V2ZnN (R-3m)

V2ZnN was derived from Ti2ZnN (R-3m) by replacing Ti by V.

How was it computed?
The geometry is from r2SCAN (our DFT code, 500 eV cutoff) under symmetry constraints. Values from PBEsol (our DFT code) follow a separate relaxation.

Computing times, on virtual CPUs of a shared AMD EPYC server
Method | k-points | One run
r2SCAN (our DFT code) | 14×14×14 | 51 s on 1 CPU
PBEsol (our DFT code) | 14×14×14 | 39 s on 1 CPU
r2SCAN+D3(BJ)-ATM (our DFT code) | 14×14×14 | 34 s on 1 CPU
HSE06 (our DFT code) | 11×11×11 | 31 s on 6 CPUs
HSE12s (our DFT code) | 11×11×11 | 36 s on 6 CPUs
RPA@r2SCAN (VASP) | n/a | not given
PBEsol+DMFT (w2dynamics) | 16×16×16 | not given
One run is the wall time to compute the 4-atom cell from scratch, at fixed geometry with those k-points, plus any analysis of its bands, orbitals and charges, which differs between methods. The RPA's time for a cell covers about twenty starts of its program, on the primitive cell and several k-meshes, which count as one run. DMFT's k-points and times are for primitive cells, which can have fewer atoms, and one run covers its bands and all the iterations of its loop.

The plasma energy is the unscreened one, from the bands' slopes on the Fermi surface, which was sampled on a fine grid of its own, and not on the k-mesh. It is not the plasmon's energy, which is shifted by transitions between bands. Among metals that have been measured, Drude fits to optical data mostly come within 10% of such values for simple and noble metals. They are up to about 40% lower for transition metals and their compounds, and lower still for strongly correlated ones. The mean over directions is a root mean square. The resistivity is only the part that phonons cause in a perfect, ordered crystal, by the Boltzmann equation with harmonic phonons and no thermal expansion. In tests, half of 74 compounds measured 1.1 to 2 times r2SCAN's value, or 1.2 to 2.1 times PBEsol's, in part from their defects. A quarter measured more, carbides often several times as much, and a few about a third less than was computed. The mean over directions is the inverse of the mean conductivity, and is near a polycrystal's value.

What does the calculation predict?
Property | r2SCAN | PBEsol
Formation energy (eV/atom) | −0.729 | −0.761
Volume per atom (Å³) | 11.51 | 11.33
Resistivity from phonons at 300 K (mean over directions), in μΩ cm | 21.3 | 16.6
Drude plasma energy (mean over directions), in eV | 4.14 | 4.10

It has no band gap in r2SCAN, and the states at the Fermi level are mainly V d. It has none in HSE06 or HSE12s either. Dynamical mean-field theory (PBEsol+DMFT in w2dynamics; U = 5.8 eV and J = 0.64 eV on V d; a static U of 6 eV on N p) describes the paramagnet at 600 K. Such results depend on U and J, and some true Mott insulators stay metals. The paramagnet is a Fermi liquid. It has a mass enhancement of 1.3 and no large unscreened d moment.

What is known of its stability?
At 0 K, r2SCAN finds no imaginary vibration in a supercell of 500 atoms. The RPA's numerical error is about 5 meV per atom in a crystal with a clear gap and 15 in one without, or at times three times that, so it doesn't resolve smaller differences. In RPA@r2SCAN (VASP), at the r2SCAN geometry, this crystal's formation energy from the elements is −0.652 eV/atom.

Where are the atoms?
The crystal is trigonal (R-3m). Its primitive cell in fractional coordinates:
a, b, c = 2.861, 2.861, 6.7 Å; α, β, γ = 102.33°, 102.33°, 60°
N 0.5 0.5 0.5
V 0.2221 0.2221 0.6664
V 0.7779 0.7779 0.3336
Zn 0 0 0